Relaxed structures: Ti3C2N

Films of Ti3C2N with (010) faces were cut to different thicknesses. Each has the bulk's composition, and bare surfaces. The in-plane lattice was held at the bulk's, and all atoms relaxed.

The (010) surface of Ti3C2N (Immm), 4.3 Å film, relaxed in r2SCAN:
12
Lattice="9.1209 0 0 0 3.0361 0 0 0 15.1286" pbc="T T F"
N 0 0 6.521
C 3.023 0 6.468
C 6.098 0 6.468
Ti 1.522 1.518 6.582
Ti 4.56 1.518 6.567
Ti 7.599 1.518 6.582
Ti 3.039 0 8.546
Ti 6.082 0 8.546
Ti 0 0 8.561
N 4.56 1.518 8.607
C 1.538 1.518 8.661
C 7.583 1.518 8.661

The (010) surface of Ti3C2N (Immm), 4.3 Å film, relaxed in PBEsol:
12
Lattice="9.0521 0 0 0 3.0139 0 0 0 15.1286" pbc="T T F"
N 0 0 6.521
C 3.002 0 6.467
C 6.05 0 6.467
Ti 1.505 1.507 6.588
Ti 4.526 1.507 6.57
Ti 7.547 1.507 6.588
Ti 3.021 0 8.541
Ti 6.032 0 8.541
Ti 0 0 8.558
N 4.526 1.507 8.608
C 1.524 1.507 8.662
C 7.528 1.507 8.662

The (010) surface of Ti3C2N (Immm), 6.4 Å film, relaxed in r2SCAN:
18
Lattice="9.1209 0 0 0 3.0361 0 0 0 17.2571" pbc="T T F"
C 3.029 0 6.446
C 6.092 0 6.446
N 0 0 6.472
Ti 1.515 1.518 6.578
Ti 4.56 1.518 6.586
Ti 7.606 1.518 6.578
Ti 0 0 8.629
Ti 3.033 0 8.629
Ti 6.088 0 8.629
C 1.521 1.518 8.629
N 4.56 1.518 8.629
C 7.6 1.518 8.629
Ti 1.515 1.518 10.679
Ti 4.56 1.518 10.671
Ti 7.606 1.518 10.679
N 0 0 10.785
C 3.029 0 10.811
C 6.092 0 10.811

The (010) surface of Ti3C2N (Immm), 6.4 Å film, relaxed in PBEsol:
18
Lattice="9.0521 0 0 0 3.0139 0 0 0 17.2571" pbc="T T F"
N 0 0 6.476
C 3.01 0 6.457
C 6.043 0 6.457
Ti 1.495 1.507 6.589
Ti 4.526 1.507 6.6
Ti 7.557 1.507 6.589
Ti 0 0 8.629
Ti 3.011 0 8.629
Ti 6.041 0 8.629
C 1.508 1.507 8.629
N 4.526 1.507 8.629
C 7.544 1.507 8.629
Ti 1.495 1.507 10.668
Ti 4.526 1.507 10.657
Ti 7.557 1.507 10.668
N 0 0 10.781
C 3.01 0 10.8
C 6.043 0 10.8

The (010) surface of Ti3C2N (Immm), 8.5 Å film, relaxed in r2SCAN:
24
Lattice="9.1209 0 0 0 3.0361 0 0 0 19.3857" pbc="T T F"
C 3.026 0 6.443
C 6.095 0 6.443
N 0 0 6.485
Ti 1.515 1.518 6.573
Ti 4.56 1.518 6.577
Ti 7.606 1.518 6.573
Ti 3.03 0 8.636
Ti 6.091 0 8.636
C 1.523 1.518 8.605
N 4.56 1.518 8.585
C 7.597 1.518 8.605
Ti 0 0 8.654
Ti 4.56 1.518 10.732
N 0 0 10.801
C 3.037 0 10.781
C 6.084 0 10.781
Ti 1.531 1.518 10.75
Ti 7.59 1.518 10.75
Ti 0 0 12.809
Ti 3.045 0 12.812
Ti 6.076 0 12.812
C 1.535 1.518 12.942
N 4.56 1.518 12.901
C 7.586 1.518 12.942

The (010) surface of Ti3C2N (Immm), 8.5 Å film, relaxed in PBEsol:
24
Lattice="9.0521 0 0 0 3.0139 0 0 0 19.3857" pbc="T T F"
N 0 0 6.499
C 3.005 0 6.459
C 6.047 0 6.459
Ti 1.496 1.507 6.593
Ti 4.526 1.507 6.595
Ti 7.556 1.507 6.593
Ti 3.011 0 8.642
Ti 6.041 0 8.642
C 1.511 1.507 8.614
N 4.526 1.507 8.591
C 7.541 1.507 8.614
Ti 0 0 8.667
Ti 1.515 1.507 10.743
Ti 4.526 1.507 10.718
Ti 7.537 1.507 10.743
N 0 0 10.794
C 3.015 0 10.772
C 6.037 0 10.772
Ti 0 0 12.791
Ti 3.03 0 12.793
Ti 6.022 0 12.793
C 1.521 1.507 12.926
N 4.526 1.507 12.887
C 7.531 1.507 12.926

The (010) surface of Ti3C2N (Immm), 10.6 Å film, relaxed in r2SCAN:
30
Lattice="9.1209 0 0 0 3.0361 0 0 0 21.5143" pbc="T T F"
C 3.026 0 6.449
C 6.095 0 6.449
N 0 0 6.485
Ti 1.514 1.518 6.572
Ti 4.56 1.518 6.58
Ti 7.607 1.518 6.572
Ti 3.034 0 8.646
Ti 6.087 0 8.646
C 1.524 1.518 8.592
N 4.56 1.518 8.58
C 7.597 1.518 8.592
Ti 0 0 8.666
N 0 0 10.757
C 3.034 0 10.757
C 6.087 0 10.757
Ti 1.541 1.518 10.757
Ti 4.56 1.518 10.757
Ti 7.58 1.518 10.757
Ti 0 0 12.848
Ti 3.034 0 12.869
Ti 6.087 0 12.869
C 1.524 1.518 12.923
N 4.56 1.518 12.935
C 7.597 1.518 12.923
Ti 1.514 1.518 14.943
Ti 4.56 1.518 14.934
Ti 7.607 1.518 14.943
N 0 0 15.029
C 3.026 0 15.066
C 6.095 0 15.066

The (010) surface of Ti3C2N (Immm), 10.6 Å film, relaxed in PBEsol:
30
Lattice="9.0521 0 0 0 3.0139 0 0 0 21.5143" pbc="T T F"
N 0 0 6.504
C 3.005 0 6.473
C 6.047 0 6.473
Ti 1.495 1.507 6.598
Ti 4.526 1.507 6.608
Ti 7.557 1.507 6.598
C 1.511 1.507 8.608
N 4.526 1.507 8.598
C 7.541 1.507 8.608
Ti 0 0 8.684
Ti 3.015 0 8.66
Ti 6.037 0 8.66
N 0 0 10.757
C 3.012 0 10.757
C 6.04 0 10.757
Ti 1.523 1.507 10.757
Ti 4.526 1.507 10.757
Ti 7.53 1.507 10.757
Ti 0 0 12.83
Ti 3.015 0 12.854
Ti 6.037 0 12.854
C 1.511 1.507 12.906
N 4.526 1.507 12.917
C 7.541 1.507 12.906
Ti 1.495 1.507 14.916
Ti 4.526 1.507 14.906
Ti 7.557 1.507 14.916
N 0 0 15.01
C 3.005 0 15.041
C 6.047 0 15.041
